Computed properties of W2IrRh (P4/mmm)

The starting structure is a calculated one from the Alexandria database (agm003192578).

We optimised the atoms and lattice with plane-wave r2SCAN, keeping the symmetry. For comparison we relaxed it with the hybrid HSE06.

Computing times, on virtual CPUs of a shared Intel Xeon server
Method | k-points | One run
r2SCAN | 13×13×5 | 40 s on 1 CPU
r2SCAN+SOC | 13×13×5 | 54 s on 1 CPU
HSE06 | 11×11×4 | 85 s on 2 CPUs
HSEsol | 11×11×4 | 85 s on 2 CPUs
PBEsol+DMFT (w2dynamics) | 22×22×8 | not given
One run is the wall time to compute the 4-atom cell from scratch, at fixed geometry with those k-points, plus any analysis of its bands, orbitals and charges, which differs between methods. DMFT's k-points and times are for primitive cells, which can have fewer atoms, and one run covers its bands and all the iterations of its loop.

The plasma energy is the unscreened one, from the bands' slopes on the Fermi surface, which was sampled on a fine grid of its own, and not on the k-mesh. It is not the plasmon's energy, which is shifted by transitions between bands. Among metals that have been measured, Drude fits to optical data mostly come within 10% of such values for simple and noble metals. They are up to about 40% lower for transition metals and their compounds, and lower still for strongly correlated ones. The mean over directions is a root mean square. Spin-orbit coupling can matter with Ir and W: in tests on metals with 5d elements, it lowered the plasma energy by 5% typically and 17% at most. The resistivity is only the part that phonons cause in a perfect, ordered crystal, by the Boltzmann equation with harmonic phonons and no thermal expansion. In tests, half of 74 compounds measured 1.1 to 2 times r2SCAN's value, or 1.2 to 2.1 times PBEsol's, in part from their defects. A quarter measured more, carbides often several times as much, and a few about a third less than was computed. Spin-orbit coupling is left out, and can matter with Ir or W: in tests with Ta, W, Re, Ir and Pt, leaving it out put the resistivity 4 to 36% low. The mean over directions is the inverse of the mean conductivity, and is near a polycrystal's value. HSE06 tends to make a metal's bands too wide and its moments too large, so a GGA is often nearer to measurement.

data_W2IrRh
_symmetry_space_group_name_H-M 'P4/mmm'
_symmetry_Int_Tables_number 123
_cell_length_a 2.752
_cell_length_b 2.752
_cell_length_c 7.802
_cell_angle_alpha 90
_cell_angle_beta 90
_cell_angle_gamma 90
loop_
_atom_site_label
_atom_site_fract_x
_atom_site_fract_y
_atom_site_fract_z
Rh1 0.5 0.5 0
W1 0 0 0.2494
Ir1 0.5 0.5 0.5

Method | Formation energy (eV/atom) | Volume per atom (Å³) | Resistivity from phonons at 300 K (mean over directions), in μΩ cm | Drude plasma energy (mean over directions), in eV
r2SCAN | −0.221 | 14.77 | 8.1 | 7.00
HSE06 | −0.287 | 14.59 | n/a | n/a

It has no band gap in r2SCAN. It has none in HSE06 or HSEsol either. Dynamical mean-field theory (PBEsol+DMFT in w2dynamics; U = 4.5 eV and J = 0.67 eV on Rh d) describes the paramagnet at 600 K. Such results depend on U and J. The paramagnet is a Fermi liquid. It has a mass enhancement of 1.0 and no large unscreened d moment.

At 0 K, r2SCAN finds no imaginary vibration in a supercell of 200 atoms.